Relaxed structures: RuTlF6

Films of RuTlF6 with (11-20) faces were cut to different thicknesses. Each has the bulk's composition, and bare surfaces. Indices refer to the conventional cell of the ordered crystal (R-3m). The in-plane lattice was held at the bulk's, and all atoms relaxed.

RuTlF6 (R-3m), spin-polarized, relaxed in HSE06:
{"group": "R-3m", "cell": {"a": 7.869, "c": 7.894}, "sites": [["F", "18h", 0.1101, 0.2202, 0.6382], ["Ru", "3b", 0, 0, 0.5], ["Tl", "3a", 0, 0, 0]]}

RuTlF6 (R-3m), spin-polarized, relaxed in PBEsol:
{"group": "R-3m", "cell": {"a": 7.733, "c": 7.55}, "sites": [["F", "18h", 0.1081, 0.554, 0.313], ["Ru", "3b", 0, 0, 0.5], ["Tl", "3a", 0, 0, 0]]}

RuTlF6 (R-3m), spin-polarized, relaxed in r2SCAN:
{"group": "R-3m", "cell": {"a": 7.683, "c": 7.566}, "sites": [["F", "18h", 0.1065, 0.5532, 0.3125], ["Ru", "3b", 0, 0, 0.5], ["Tl", "3a", 0, 0, 0]]}

The (11-20) surface of RuTlF6 (R-3m), 3.9 Å film, spin-polarized, relaxed in HSE06:
8
Lattice="5.2539 0.0673 0 -1.3666 6.8285 0 0 0 15.613" pbc="T T F"
F 3.477 1.06 6.516
F 0.41 5.836 6.516
Ru 2.627 0.034 7.807
F 1.237 1.272 7.807
Tl -0.683 3.414 7.807
F 2.651 5.624 7.807
F 3.477 1.06 9.097
F 0.41 5.836 9.097

The (11-20) surface of RuTlF6 (R-3m), 3.9 Å film, spin-polarized, relaxed in PBEsol:
8
Lattice="5.1251 0 0 -1.4173 6.5772 0 0 0 15.613" pbc="T T F"
F 3.499 0.957 6.503
F 0.209 5.62 6.503
Ru 2.563 0 7.807
F 1.274 1.363 7.807
Tl -0.709 3.289 7.807
F 2.434 5.214 7.807
F 3.499 0.957 9.11
F 0.209 5.62 9.11

The (11-20) surface of RuTlF6 (R-3m), 3.9 Å film, spin-polarized, relaxed in r2SCAN:
8
Lattice="5.1026 0.0189 0 -1.3868 6.5726 0 0 0 15.613" pbc="T T F"
F 3.622 0.815 6.509
F 0.093 5.777 6.509
Ru 2.551 0.009 7.807
F 1.487 1.561 7.807
Tl -0.693 3.286 7.807
F 2.229 5.031 7.807
F 3.622 0.815 9.104
F 0.093 5.777 9.104

The (11-20) surface of RuTlF6 (R-3m), 7.7 Å film, spin-polarized, relaxed in HSE06:
16
Lattice="5.2539 0.0673 0 -1.3666 6.8285 0 0 0 19.4792" pbc="T T F"
F 3.745 0.746 6.417
F 0.143 6.15 6.417
Ru 2.627 0.034 7.683
F 1.682 1.635 7.706
F 2.206 5.261 7.706
Tl -0.683 3.414 8.072
F 3.756 0.732 9.014
F 0.131 6.164 9.014
F 0.814 2.749 10.465
F 3.073 4.147 10.465
Tl 0 0 11.407
F 2.889 1.847 11.773
Ru 1.944 3.448 11.796
F 0.998 5.049 11.773
F 0.826 2.736 13.062
F 3.061 4.16 13.062

The (11-20) surface of RuTlF6 (R-3m), 7.7 Å film, spin-polarized, relaxed in PBEsol:
16
Lattice="5.1251 0 0 -1.4173 6.5772 0 0 0 19.4792" pbc="T T F"
F 3.71 0.687 6.444
F -0.003 5.89 6.444
Ru 2.563 0 7.718
F 1.665 1.644 7.74
F 2.043 4.933 7.74
Tl -0.709 3.289 8.083
F 3.718 0.675 9.057
F -0.011 5.902 9.057
F 0.698 2.613 10.422
F 3.01 3.964 10.422
Tl 0 0 11.396
F 2.752 1.645 11.74
F 0.956 4.933 11.74
Ru 1.854 3.289 11.761
F 0.706 2.601 13.035
F 3.002 3.976 13.035

The (11-20) surface of RuTlF6 (R-3m), 7.7 Å film, spin-polarized, relaxed in r2SCAN:
16
Lattice="5.1026 0.0189 0 -1.3868 6.5726 0 0 0 19.4792" pbc="T T F"
F 3.716 0.665 6.484
F 0 5.926 6.484
Ru 2.551 0.009 7.759
F 1.693 1.675 7.779
F 2.023 4.916 7.779
Tl -0.693 3.286 8.034
F 3.723 0.658 9.094
F -0.007 5.933 9.094
F 0.686 2.647 10.385
F 3.03 3.945 10.385
Tl 0 0 11.445
F 2.716 1.63 11.7
Ru 1.858 3.296 11.72
F 1 4.961 11.7
F 0.693 2.64 12.995
F 3.023 3.952 12.995

The (11-20) surface of RuTlF6 (R-3m), 11.6 Å film, spin-polarized, relaxed in HSE06:
24
Lattice="5.2539 0.0673 0 -1.3666 6.8285 0 0 0 23.3455" pbc="T T F"
F 3.741 0.753 6.434
F 0.146 6.143 6.434
Ru 2.627 0.034 7.708
F 1.678 1.636 7.718
F 2.21 5.26 7.718
Tl -0.683 3.414 7.877
F 3.753 0.736 9.025
F 0.134 6.16 9.025
F 0.747 2.877 10.373
F 3.14 4.019 10.373
Tl 0 0 11.673
F 2.699 1.756 11.673
Ru 1.944 3.448 11.673
F 1.188 5.14 11.673
F 0.747 2.877 12.972
F 3.14 4.019 12.972
F 3.753 0.736 14.32
F 0.134 6.16 14.32
Tl -0.683 3.414 15.469
Ru 2.627 0.034 15.638
F 1.678 1.636 15.628
F 2.21 5.26 15.628
F 3.741 0.753 16.912
F 0.146 6.143 16.912

The (11-20) surface of RuTlF6 (R-3m), 11.6 Å film, spin-polarized, relaxed in PBEsol:
24
Lattice="5.1251 0 0 -1.4173 6.5772 0 0 0 23.3455" pbc="T T F"
F 3.699 0.708 6.482
F 0.009 5.87 6.482
Ru 2.563 0 7.764
F 1.642 1.634 7.773
F 2.066 4.943 7.773
Tl -0.709 3.289 7.942
F 3.709 0.691 9.09
F -0.001 5.886 9.09
F 0.653 2.693 10.368
F 3.055 3.884 10.368
Tl 0 0 11.673
F 2.627 1.589 11.673
Ru 1.854 3.289 11.673
F 1.081 4.988 11.673
F 0.653 2.693 12.978
F 3.055 3.884 12.978
F 3.709 0.691 14.255
F -0.001 5.886 14.255
Tl -0.709 3.289 15.403
Ru 2.563 0 15.582
F 1.642 1.634 15.573
F 2.066 4.943 15.573
F 3.699 0.708 16.864
F 0.009 5.87 16.864

The (11-20) surface of RuTlF6 (R-3m), 11.6 Å film, spin-polarized, relaxed in r2SCAN:
24
Lattice="5.1026 0.0189 0 -1.3868 6.5726 0 0 0 23.3455" pbc="T T F"
F 3.712 0.672 6.54
F 0.004 5.92 6.54
Ru 2.551 0.009 7.823
F 1.687 1.675 7.833
F 2.029 4.916 7.833
Tl -0.693 3.286 7.944
F 3.72 0.665 9.146
F -0.004 5.926 9.146
F 0.648 2.724 10.366
F 3.068 3.868 10.366
Tl 0 0 11.673
F 2.604 1.585 11.673
Ru 1.858 3.296 11.673
F 1.111 5.007 11.673
F 0.648 2.724 12.98
F 3.068 3.868 12.98
F 3.72 0.665 14.199
F -0.004 5.926 14.199
Tl -0.693 3.286 15.401
Ru 2.551 0.009 15.523
F 1.687 1.675 15.513
F 2.029 4.916 15.513
F 3.712 0.672 16.806
F 0.004 5.92 16.806

The (11-20) surface of RuTlF6 (R-3m), 15.5 Å film, spin-polarized, relaxed in HSE06:
32
Lattice="5.2539 0.0673 0 -1.3666 6.8285 0 0 0 27.2117" pbc="T T F"
F 3.738 0.757 6.386
F 0.15 6.138 6.386
Ru 2.627 0.034 7.657
F 1.669 1.629 7.673
F 2.219 5.267 7.673
Tl -0.683 3.414 7.898
F 3.75 0.742 8.979
F 0.137 6.154 8.979
F 0.75 2.871 10.371
F 3.137 4.025 10.371
Tl 0 0 11.514
F 2.704 1.756 11.67
Ru 1.944 3.448 11.68
F 1.184 5.14 11.67
F 0.749 2.878 12.971
F 3.138 4.018 12.971
F 3.821 0.604 14.24
F 0.066 6.292 14.24
Ru 2.627 0.034 15.531
F 1.867 1.725 15.542
F 2.02 5.17 15.542
Tl -0.683 3.414 15.698
F 3.821 0.611 16.841
F 0.067 6.285 16.841
F 0.821 2.74 18.233
F 3.067 4.156 18.233
Tl 0 0 19.314
F 2.902 1.853 19.539
F 0.985 5.043 19.539
Ru 1.944 3.448 19.554
F 0.833 2.724 20.826
F 3.054 4.172 20.826

The (11-20) surface of RuTlF6 (R-3m), 15.5 Å film, spin-polarized, relaxed in PBEsol:
32
Lattice="5.1251 0 0 -1.4173 6.5772 0 0 0 27.2117" pbc="T T F"
F 3.704 0.699 6.473
F 0.004 5.879 6.473
Ru 2.563 0 7.753
F 1.653 1.639 7.767
F 2.055 4.938 7.767
Tl -0.709 3.289 7.988
F 3.714 0.685 9.083
F -0.006 5.892 9.083
F 0.652 2.697 10.393
F 3.056 3.88 10.393
Tl 0 0 11.552
F 2.619 1.583 11.697
Ru 1.854 3.289 11.709
F 1.089 4.994 11.697
F 0.651 2.704 13.006
F 3.057 3.873 13.006
F 3.766 0.585 14.206
F -0.058 5.992 14.206
Ru 2.563 0 15.503
F 1.797 1.705 15.514
F 1.911 4.872 15.514
Tl -0.709 3.289 15.659
F 3.765 0.591 16.819
F -0.057 5.986 16.819
F 0.703 2.604 18.129
F 3.005 3.973 18.129
Tl 0 0 19.224
F 2.764 1.649 19.445
F 0.944 4.928 19.445
Ru 1.854 3.289 19.459
F 0.712 2.59 20.738
F 2.995 3.987 20.738

The (11-20) surface of RuTlF6 (R-3m), 15.5 Å film, spin-polarized, relaxed in r2SCAN:
32
Lattice="5.1026 0.0189 0 -1.3868 6.5726 0 0 0 27.2117" pbc="T T F"
F 3.71 0.676 6.539
F 0.006 5.915 6.539
Ru 2.551 0.009 7.819
F 1.68 1.67 7.834
F 2.036 4.921 7.834
Tl -0.693 3.286 7.99
F 3.717 0.671 9.146
F -0.001 5.921 9.146
F 0.652 2.716 10.402
F 3.063 3.875 10.402
Tl 0 0 11.608
F 2.614 1.587 11.71
Ru 1.858 3.296 11.718
F 1.102 5.005 11.71
F 0.652 2.718 13.017
F 3.064 3.873 13.017
F 3.758 0.587 14.195
F -0.042 6.005 14.195
Ru 2.551 0.009 15.494
F 1.795 1.718 15.501
F 1.921 4.873 15.501
Tl -0.693 3.286 15.604
F 3.757 0.589 16.81
F -0.041 6.002 16.81
F 0.692 2.634 18.066
F 3.024 3.957 18.066
Tl 0 0 19.221
F 2.73 1.635 19.378
Ru 1.858 3.296 19.393
F 0.986 4.957 19.378
F 0.699 2.629 20.673
F 3.017 3.962 20.673
